Relaxed structures: Li2Mn3GaO8

Shear strain was applied to Li2Mn3GaO8 between [11-20] and [0001]. The strain is the decrease of the right angle between them, in hundredths of a radian. Indices refer to the conventional cell of the ordered crystal (R-3m). On the cubic axes of the simpler crystal in which Mn and Ga aren't told apart, [0001] is of the type <111> and [11-20] is of the type <110>. Only the atoms relaxed in the strained cells.

Li2Mn3GaO8 (R-3m), spin-polarized, relaxed in r2SCAN (VASP):
{"group": "R-3m", "cell": {"a": 5.701, "c": 14.345}, "sites": [["Ga", "3b", 0, 0, 0.5], ["Li", "6c", 0, 0, 0.1229], ["Mn", "9e", 0, 0.5, 0], ["O", "6c", 0, 0, 0.2631], ["O", "18h", 0.0302, 0.5151, 0.2571]]}

Li2Mn3GaO8 (R-3m), spin-polarized, relaxed in PBEsol (VASP):
{"group": "R-3m", "cell": {"a": 5.685, "c": 14.369}, "sites": [["Ga", "3b", 0, 0, 0.5], ["Li", "6c", 0, 0, 0.1233], ["Mn", "9e", 0, 0.5, 0], ["O", "6c", 0, 0, 0.2634], ["O", "18h", 0.0299, 0.515, 0.2574]]}

Li2Mn3GaO8 (R-3m), +0.75% shear strain between [11-20] and [0001], spin-polarized, relaxed in r2SCAN (VASP):
{"group": "P-1", "cell": {"a": 5.701, "b": 5.701, "c": 5.787, "alpha": 89.82, "beta": 60.69, "gamma": 60.0}, "sites": [["Ga", "1g", 0, 0.5, 0.5], ["Li", "2i", 0.2453, 0.8776, 0.6314], ["Mn", "1c", 0, 0.5, 0], ["Mn", "1d", 0.5, 0, 0], ["Mn", "1e", 0.5, 0.5, 0], ["O", "2i", 0.0303, 0.257, 0.2287], ["O", "2i", 0.0303, 0.7125, 0.2279], ["O", "2i", 0.4726, 0.2643, 0.7894], ["O", "2i", 0.4835, 0.2578, 0.2295]]}

Li2Mn3GaO8 (R-3m), +0.75% shear strain between [11-20] and [0001], spin-polarized, relaxed in PBEsol (VASP):
{"group": "P-1", "cell": {"a": 5.685, "b": 5.685, "c": 5.789, "alpha": 89.82, "beta": 60.8, "gamma": 60.0}, "sites": [["Ga", "1g", 0, 0.5, 0.5], ["Li", "2i", 0.2458, 0.8775, 0.6301], ["Mn", "1c", 0, 0.5, 0], ["Mn", "1d", 0.5, 0, 0], ["Mn", "1e", 0.5, 0.5, 0], ["O", "2i", 0.0309, 0.2564, 0.2277], ["O", "2i", 0.031, 0.7123, 0.2268], ["O", "2i", 0.4721, 0.2645, 0.7902], ["O", "2i", 0.4844, 0.2572, 0.2285]]}

Li2Mn3GaO8 (R-3m), +1.5% shear strain between [11-20] and [0001], spin-polarized, relaxed in r2SCAN (VASP):
{"group": "P-1", "cell": {"a": 5.701, "b": 5.701, "c": 5.769, "alpha": 89.64, "beta": 60.8, "gamma": 60.0}, "sites": [["Ga", "1g", 0, 0.5, 0.5], ["Li", "2i", 0.2447, 0.8777, 0.6318], ["Mn", "1c", 0, 0.5, 0], ["Mn", "1d", 0.5, 0, 0], ["Mn", "1e", 0.5, 0.5, 0], ["O", "2i", 0.0314, 0.256, 0.2287], ["O", "2i", 0.0314, 0.7123, 0.227], ["O", "2i", 0.4715, 0.2655, 0.7894], ["O", "2i", 0.4829, 0.2575, 0.2303]]}

Li2Mn3GaO8 (R-3m), +1.5% shear strain between [11-20] and [0001], spin-polarized, relaxed in PBEsol (VASP):
{"group": "P-1", "cell": {"a": 5.685, "b": 5.685, "c": 5.771, "alpha": 89.64, "beta": 60.9, "gamma": 60.0}, "sites": [["Ga", "1g", 0, 0.5, 0.5], ["Li", "2i", 0.2449, 0.8784, 0.6302], ["Mn", "1c", 0, 0.5, 0], ["Mn", "1d", 0.5, 0, 0], ["Mn", "1e", 0.5, 0.5, 0], ["O", "2i", 0.032, 0.2553, 0.2277], ["O", "2i", 0.0321, 0.712, 0.226], ["O", "2i", 0.4709, 0.2657, 0.7902], ["O", "2i", 0.484, 0.2569, 0.2293]]}

Li2Mn3GaO8 (R-3m), +2.25% shear strain between [11-20] and [0001], spin-polarized, relaxed in r2SCAN (VASP):
{"group": "P-1", "cell": {"a": 5.702, "b": 5.702, "c": 5.752, "alpha": 89.47, "beta": 60.9, "gamma": 60.0}, "sites": [["Ga", "1g", 0, 0.5, 0.5], ["Li", "2i", 0.2457, 0.8774, 0.6293], ["Mn", "1c", 0, 0.5, 0], ["Mn", "1d", 0.5, 0, 0], ["Mn", "1e", 0.5, 0.5, 0], ["O", "2i", 0.0323, 0.255, 0.2288], ["O", "2i", 0.0323, 0.7121, 0.2263], ["O", "2i", 0.4701, 0.2667, 0.7896], ["O", "2i", 0.4825, 0.2573, 0.2312]]}

Li2Mn3GaO8 (R-3m), +2.25% shear strain between [11-20] and [0001], spin-polarized, relaxed in PBEsol (VASP):
{"group": "P-1", "cell": {"a": 5.685, "b": 5.685, "c": 5.754, "alpha": 89.47, "beta": 61.01, "gamma": 60.0}, "sites": [["Ga", "1g", 0, 0.5, 0.5], ["Li", "2i", 0.2441, 0.8792, 0.6301], ["Mn", "1c", 0, 0.5, 0], ["Mn", "1d", 0.5, 0, 0], ["Mn", "1e", 0.5, 0.5, 0], ["O", "2i", 0.0331, 0.2542, 0.2277], ["O", "2i", 0.0332, 0.7117, 0.2251], ["O", "2i", 0.4698, 0.2668, 0.7901], ["O", "2i", 0.4835, 0.2566, 0.2302]]}
